CuRuIrCoAl4 (Amm2)

CuRuIrCoAl4 was modelled from Ru2IrCoAl4 (Amm2; itself made from RuAl by substitution) by making a 1 + 1 superlattice of Ru and Cu (001) planes (on the ordered crystal's own axes).

Method
We optimised the atoms and lattice with plane-wave PBEsol in VASP, keeping the symmetry. For comparison we relaxed it with the machine-learned potential SevenNet-l3i5.

Computing times, on virtual CPUs of a shared server
Method | k-points | One run
PBEsol (VASP) | 10×8×8 | 2.3 min on 2 CPUs
r2SCAN (VASP) | 10×8×8 | 3.8 min on 8 CPUs
SevenNet-l3i5 | n/a | under 1 s on 1 CPU
One run is the wall time to compute the 8-atom cell from scratch, at fixed geometry with those k-points, plus any analysis of its bands, orbitals and charges, which differs between methods.

The density of states is a broadened average over interpolated bands, and can be 20% or more from the value at the Fermi level itself. The properties listed below are for a state with no moment on Co.

Structure
The crystal is orthorhombic (Amm2). Its primitive cell in extended XYZ format, in Å:
8
Lattice="-4.153 0 0 0 -2.9518 -4.1544 0 -2.9518 4.1544" pbc="T T T"
Al 0 -1.495 2.091
Al 0 -4.409 2.091
Al -2.077 -4.483 -0.015
Al -2.077 -1.42 -0.015
Co 0 -2.952 -4.144
Cu 0 -2.952 0.015
Ru -2.077 -2.952 2.049
Ir -2.077 -2.952 -2.074

Properties
Formation energy (eV/atom): PBEsol gives −0.621, SevenNet-l3i5 gives −0.663
Volume per atom (Å³): PBEsol gives 12.73, SevenNet-l3i5 gives 13.11
Bulk modulus (GPa): SevenNet-l3i5 gives 184
Density of states within 0.4 eV of E_F (states/eV per atom): PBEsol gives 0.43

It has no band gap in PBEsol.

Stability
At 0 K, SevenNet-l3i5 finds no imaginary vibration in a supercell of 64 atoms.